Relaxed structures: Sr2IrPt

In Sr2IrPt, a fraction x of the Pt atoms was replaced by Co. Every composition used one cell of 16 atoms with 4 of these sites, and the atoms and the lattice relaxed.

Sr2IrPt (R3m), relaxed in PBEsol (VASP):
{"group": "R3m", "cell": {"a": 4.373, "c": 23.767}, "sites": [["Ir", "3a", 0, 0, 0.2511], ["Pt", "3a", 0, 0, 0.5847], ["Sr", "3a", 0, 0, 0.8378], ["Sr", "3a", 0, 0, 0.998]]}

Sr4Ir2CoPt (Pm), spin-polarized, relaxed in PBEsol (VASP):
{"group": "Pm", "cell": {"a": 7.368, "b": 4.228, "c": 8.375, "beta": 107.0}, "sites": [["Co", "1b", 0.0863, 0.5, 0.7539], ["Ir", "1a", 0.234, 0, 0.7534], ["Ir", "1b", 0.7711, 0.5, 0.7535], ["Pt", "1a", 0.5822, 0, 0.754], ["Sr", "1a", 0.001, 0, 0.0026], ["Sr", "1a", 0.8351, 0, 0.5047], ["Sr", "1b", 0.3361, 0.5, 0.5105], ["Sr", "1b", 0.4974, 0.5, 0.9969]]}

Sr2IrCo (R3m), spin-polarized, relaxed in PBEsol (VASP):
{"group": "R3m", "cell": {"a": 4.097, "c": 24.348}, "sites": [["Co", "3a", 0, 0, 0.5847], ["Ir", "3a", 0, 0, 0.2511], ["Sr", "3a", 0, 0, 0.0023], ["Sr", "3a", 0, 0, 0.8335]]}
